Relaxed structures: Bi4Si3O12

A uniaxial stress strained Bi4Si3O12 along [001]. Positive strain is tensile. The atoms and the rest of the lattice relaxed, so that the only stress is the imposed one.

Bi4Si3O12 (I-43d), -1.6% uniaxial strain along [001], relaxed in PBEsol (VASP):
{"group": "I-42d", "cell": {"a": 10.307, "c": 10.113}, "sites": [["Bi", "16e", 0.0811, 0.1683, 0.2952], ["O", "16e", 0.0385, 0.1307, 0.6864], ["O", "16e", 0.0608, 0.1204, 0.0859], ["O", "16e", 0.1887, 0.7124, 0.7548], ["Si", "4a", 0, 0, 0], ["Si", "8d", 0.1251, 0.25, 0.625]]}

Bi4Si3O12 (I-43d), -0.8% uniaxial strain along [001], relaxed in PBEsol (VASP):
{"group": "I-42d", "cell": {"a": 10.292, "c": 10.195}, "sites": [["Bi", "16e", 0.0815, 0.1683, 0.2942], ["O", "16e", 0.0385, 0.1305, 0.6861], ["O", "16e", 0.0609, 0.12, 0.0862], ["O", "16e", 0.189, 0.7119, 0.755], ["Si", "4a", 0, 0, 0], ["Si", "8d", 0.125, 0.25, 0.625]]}

Bi4Si3O12 (I-43d), +0.8% uniaxial strain along [001], relaxed in PBEsol (VASP):
{"group": "I-42d", "cell": {"a": 10.265, "c": 10.36}, "sites": [["Bi", "16e", 0.0822, 0.168, 0.2921], ["O", "16e", 0.0386, 0.1302, 0.6857], ["O", "16e", 0.0608, 0.1194, 0.0867], ["O", "16e", 0.1892, 0.711, 0.7557], ["Si", "4a", 0, 0, 0], ["Si", "8d", 0.125, 0.25, 0.625]]}

Bi4Si3O12 (I-43d), +1.6% uniaxial strain along [001], relaxed in PBEsol (VASP):
{"group": "I-42d", "cell": {"a": 10.253, "c": 10.442}, "sites": [["Bi", "16e", 0.0825, 0.1678, 0.291], ["O", "16e", 0.0387, 0.1301, 0.6856], ["O", "16e", 0.0606, 0.1191, 0.0868], ["O", "16e", 0.1892, 0.7107, 0.7561], ["Si", "4a", 0, 0, 0], ["Si", "8d", 0.125, 0.25, 0.625]]}

Bi4Si3O12 (I-43d), +1.6% uniaxial strain along [001], other dimensions held, relaxed in PBEsol (VASP):
{"group": "I-42d", "cell": {"a": 10.278, "c": 10.442}, "sites": [["Bi", "16e", 0.083, 0.1672, 0.2906], ["O", "16e", 0.0387, 0.1303, 0.6855], ["O", "16e", 0.0604, 0.119, 0.0867], ["O", "16e", 0.1894, 0.7108, 0.7562], ["Si", "4a", 0, 0, 0], ["Si", "8d", 0.125, 0.25, 0.625]]}
